Monoclinic Sb6C5O5 from first principles

The starting structure is that of P3N5 (Imm2), with N replaced by equal parts of C and O and P replaced by Sb in one ordered arrangement.

The geometry is from PBEsol (VASP, 520 eV cutoff) under symmetry constraints. Single-point runs followed with the hybrid HSEsol (VASP).

Computing times, on virtual CPUs of a shared server
Method | k-points | One run
PBEsol (VASP) | 8×8×3 | 3.5 min on 8 CPUs
r2SCAN (VASP) | 8×8×3 | 14 min on 6 CPUs
HSEsol (VASP) | 4×4×2 | 23 min on 16 CPUs
One run is the wall time to compute the 16-atom cell from scratch, at fixed geometry with those k-points, plus any analysis of its bands, orbitals and charges, which differs between methods.

A machine-learned potential finds that this structure, once disturbed, distorts and gains at least 32 meV per atom. The formation energy's elemental references include diamond-cubic C.

data_Sb6C5O5
_symmetry_space_group_name_H-M 'Cm'
_symmetry_Int_Tables_number 8
_cell_length_a 14.042
_cell_length_b 3.461
_cell_length_c 10.152
_cell_angle_alpha 90
_cell_angle_beta 113.05
_cell_angle_gamma 90
loop_
_atom_site_label
_atom_site_fract_x
_atom_site_fract_y
_atom_site_fract_z
C1 0.8131 0 0.6713
C2 0.1956 0 0.8957
C3 0.0962 0 0.0722
C4 0.4993 0 0.3078
C5 0.8774 0 0.6028
O1 0.0867 0 0.5684
O2 0.5217 0 0.819
O3 0.8662 0 0.0281
O4 0.7913 0 0.2567
O5 0.1962 0 0.4036
Sb1 0.6493 0 0.4909
Sb2 0.3385 0 0.8665
Sb3 0.0429 0 0.7359
Sb4 0.6726 0 0.0343
Sb5 0.3471 0 0.3924
Sb6 0.0061 0 0.1897

Property | PBEsol | HSEsol
Band gap (eV) | 0.23 | 0.57
Formation energy (eV/atom) | 0.186 | n/a
Volume per atom (Å³) | 14.19 | n/a

In Quantum ESPRESSO, PBEsol gives a formation energy of 0.239 eV/atom. Local-orbital LDA in the program CP2K disagrees on the formation energy, giving 0.326 eV/atom. Local-orbital PBEsol in the program SIESTA disagrees on the formation energy, giving 0.312 eV/atom. The machine-learned potential MACE-MPA-0 has no result, as it relaxes the crystal to another structure.

In PBEsol it is unstable against its elements.